Relaxed structures: BeZnSe2

In BeZnSe2, one Se atom in 18 (next to 3 Be and 1 Zn) was replaced by N or Br. All runs used one cell of 36 atoms, in which the atoms and the lattice relaxed.

N substituting for Se (next to 3 Be and 1 Zn) in BeZnSe2 (P3m1), 1 in 18, relaxed in PBE (VASP):
{"group": "R3m", "cell": {"a": 11.341, "c": 19.04}, "sites": [["Be", "9b", 0.0825, 0.1649, 0.2287], ["Be", "9b", 0.1102, 0.5551, 0.5573], ["Be", "9b", 0.1109, 0.5555, 0.2205], ["N", "3a", 0, 0, 0.2544], ["Se", "3a", 0, 0, 0.5906], ["Se", "3a", 0, 0, 0.923], ["Se", "9b", 0.107, 0.214, 0.4347], ["Se", "9b", 0.1078, 0.2157, 0.1099], ["Se", "9b", 0.111, 0.2221, 0.7725], ["Se", "18c", 0.0062, 0.3382, 0.9249], ["Zn", "3a", 0, 0, 0.0492], ["Zn", "3a", 0, 0, 0.3612], ["Zn", "3a", 0, 0, 0.7183], ["Zn", "18c", 0.0012, 0.331, 0.053]]}

Br substituting for Se (next to 3 Be and 1 Zn) in BeZnSe2 (P3m1), 1 in 18, spin-polarized, relaxed in PBE (VASP):
{"group": "R3m", "cell": {"a": 11.622, "c": 19.253}, "sites": [["Be", "9b", 0.0849, 0.5424, 0.5514], ["Be", "9b", 0.1106, 0.2211, 0.5535], ["Be", "9b", 0.1111, 0.2222, 0.2214], ["Br", "3a", 0, 0, 0.9256], ["Se", "3a", 0, 0, 0.2574], ["Se", "3a", 0, 0, 0.5913], ["Se", "9b", 0.1076, 0.5538, 0.7719], ["Se", "9b", 0.1092, 0.5546, 0.4379], ["Se", "9b", 0.1109, 0.2217, 0.4377], ["Se", "18c", 0.0019, 0.3334, 0.2578], ["Zn", "3a", 0, 0, 0.0642], ["Zn", "3a", 0, 0, 0.3864], ["Zn", "3a", 0, 0, 0.7212], ["Zn", "18c", 0.0005, 0.3328, 0.3868]]}
